Relaxed structures: Ca3Sn2PbTe6

In Ca3Sn2PbTe6, every Te atom was replaced by S or Se. Each began in the structure of Ca3Sn2PbTe6, and the atoms and the lattice relaxed within its symmetry.

Ca3Sn2PbTe6 (C2/m), relaxed in r2SCAN (our DFT code):
{"group": "C2/m", "cell": {"a": 14.346, "b": 6.407, "c": 9.076, "beta": 108.45}, "sites": [["Ca", "2c", 0, 0, 0.5], ["Ca", "4i", 0.1669, 0.5, 0.8332], ["Pb", "2a", 0, 0, 0], ["Sn", "4i", 0.1654, 0.5, 0.3334], ["Te", "2b", 0, 0.5, 0], ["Te", "2d", 0, 0.5, 0.5], ["Te", "4i", 0.1687, 0, 0.338], ["Te", "4i", 0.1692, 0, 0.8311]]}

Ca3Sn2PbTe6 (C2/m), relaxed in N12 (VASP):
{"group": "C2/m", "cell": {"a": 14.198, "b": 6.341, "c": 8.985, "beta": 108.43}, "sites": [["Ca", "2b", 0, 0.5, 0], ["Ca", "4i", 0.1671, 0, 0.3331], ["Pb", "2d", 0, 0.5, 0.5], ["Sn", "4i", 0.1652, 0, 0.8333], ["Te", "2a", 0, 0, 0], ["Te", "2c", 0, 0, 0.5], ["Te", "4i", 0.169, 0.5, 0.8386], ["Te", "4i", 0.1694, 0.5, 0.3308]]}

Ca3Sn2PbTe6 (C2/m), relaxed in r2SCAN0 (our DFT code):
{"group": "C2/m", "cell": {"a": 14.315, "b": 6.391, "c": 9.05, "beta": 108.5}, "sites": [["Ca", "2c", 0, 0, 0.5], ["Ca", "4i", 0.1668, 0.5, 0.8332], ["Pb", "2a", 0, 0, 0], ["Sn", "4i", 0.1659, 0.5, 0.334], ["Te", "2b", 0, 0.5, 0], ["Te", "2d", 0, 0.5, 0.5], ["Te", "4i", 0.1688, 0, 0.338], ["Te", "4i", 0.169, 0, 0.8312]]}

Ca3Sn2PbTe6 (C2/m), relaxed in LDA (SIESTA):
{"group": "C2/m", "cell": {"a": 14.065, "b": 6.281, "c": 8.9, "beta": 108.43}, "sites": [["Ca", "2b", 0, 0.5, 0], ["Ca", "4i", 0.167, 0, 0.3334], ["Pb", "2d", 0, 0.5, 0.5], ["Sn", "4i", 0.1651, 0, 0.8329], ["Te", "2a", 0, 0, 0], ["Te", "2c", 0, 0, 0.5], ["Te", "4i", 0.1687, 0.5, 0.8378], ["Te", "4i", 0.169, 0.5, 0.3311]]}

Ca3Sn2PbS6 (C2/m), relaxed in PBEsol (our DFT code):
{"group": "C2/m", "cell": {"a": 12.807, "b": 5.724, "c": 8.106, "beta": 108.43}, "sites": [["Ca", "2b", 0, 0.5, 0], ["Ca", "4i", 0.1669, 0, 0.3328], ["Pb", "2d", 0, 0.5, 0.5], ["S", "2a", 0, 0, 0], ["S", "2c", 0, 0, 0.5], ["S", "4i", 0.1692, 0.5, 0.8391], ["S", "4i", 0.1696, 0.5, 0.3307], ["Sn", "4i", 0.1658, 0, 0.8339]]}

Ca3Sn2PbS6 (C2/m), relaxed in r2SCAN0 (our DFT code):
{"group": "C2/m", "cell": {"a": 12.933, "b": 5.783, "c": 8.179, "beta": 108.45}, "sites": [["Ca", "2c", 0, 0, 0.5], ["Ca", "4i", 0.1665, 0.5, 0.8328], ["Pb", "2a", 0, 0, 0], ["S", "2b", 0, 0.5, 0], ["S", "2d", 0, 0.5, 0.5], ["S", "4i", 0.1692, 0, 0.8309], ["S", "4i", 0.1694, 0, 0.339], ["Sn", "4i", 0.1667, 0.5, 0.3347]]}

Ca3Sn2PbS6 (C2/m), relaxed in HSE06 (our DFT code):
{"group": "C2/m", "cell": {"a": 12.949, "b": 5.792, "c": 8.189, "beta": 108.45}, "sites": [["Ca", "2c", 0, 0, 0.5], ["Ca", "4i", 0.1666, 0.5, 0.8327], ["Pb", "2a", 0, 0, 0], ["S", "2b", 0, 0.5, 0], ["S", "2d", 0, 0.5, 0.5], ["S", "4i", 0.1693, 0, 0.8309], ["S", "4i", 0.1693, 0, 0.339], ["Sn", "4i", 0.1665, 0.5, 0.3345]]}

Ca3Sn2PbSe6 (C2/m), relaxed in N12 (VASP):
{"group": "C2/m", "cell": {"a": 13.341, "b": 5.959, "c": 8.443, "beta": 108.43}, "sites": [["Ca", "2b", 0, 0.5, 0], ["Ca", "4i", 0.1669, 0, 0.3328], ["Pb", "2d", 0, 0.5, 0.5], ["Se", "2a", 0, 0, 0], ["Se", "2c", 0, 0, 0.5], ["Se", "4i", 0.169, 0.5, 0.8387], ["Se", "4i", 0.1695, 0.5, 0.3309], ["Sn", "4i", 0.1657, 0, 0.8337]]}

Ca3Sn2PbSe6 (C2/m), relaxed in r2SCAN0 (our DFT code):
{"group": "C2/m", "cell": {"a": 13.429, "b": 6.002, "c": 8.492, "beta": 108.46}, "sites": [["Ca", "2c", 0, 0, 0.5], ["Ca", "4i", 0.1667, 0.5, 0.8329], ["Pb", "2a", 0, 0, 0], ["Se", "2b", 0, 0.5, 0], ["Se", "2d", 0, 0.5, 0.5], ["Se", "4i", 0.169, 0, 0.3383], ["Se", "4i", 0.1691, 0, 0.8312], ["Sn", "4i", 0.1662, 0.5, 0.3342]]}

Ca3Sn2PbSe6 (C2/m), relaxed in HSE06 (our DFT code):
{"group": "C2/m", "cell": {"a": 13.451, "b": 6.014, "c": 8.508, "beta": 108.46}, "sites": [["Ca", "2c", 0, 0, 0.5], ["Ca", "4i", 0.1668, 0.5, 0.8329], ["Pb", "2a", 0, 0, 0], ["Se", "2b", 0, 0.5, 0], ["Se", "2d", 0, 0.5, 0.5], ["Se", "4i", 0.169, 0, 0.3384], ["Se", "4i", 0.1691, 0, 0.8311], ["Sn", "4i", 0.166, 0.5, 0.3341]]}

Ca3Sn2PbSe6 (C2/m), relaxed in LDA (SIESTA):
{"group": "C2/m", "cell": {"a": 13.241, "b": 5.915, "c": 8.38, "beta": 108.43}, "sites": [["Ca", "2b", 0, 0.5, 0], ["Ca", "4i", 0.167, 0, 0.333], ["Pb", "2d", 0, 0.5, 0.5], ["Se", "2a", 0, 0, 0], ["Se", "2c", 0, 0, 0.5], ["Se", "4i", 0.1687, 0.5, 0.838], ["Se", "4i", 0.1691, 0.5, 0.3311], ["Sn", "4i", 0.1653, 0, 0.8333]]}
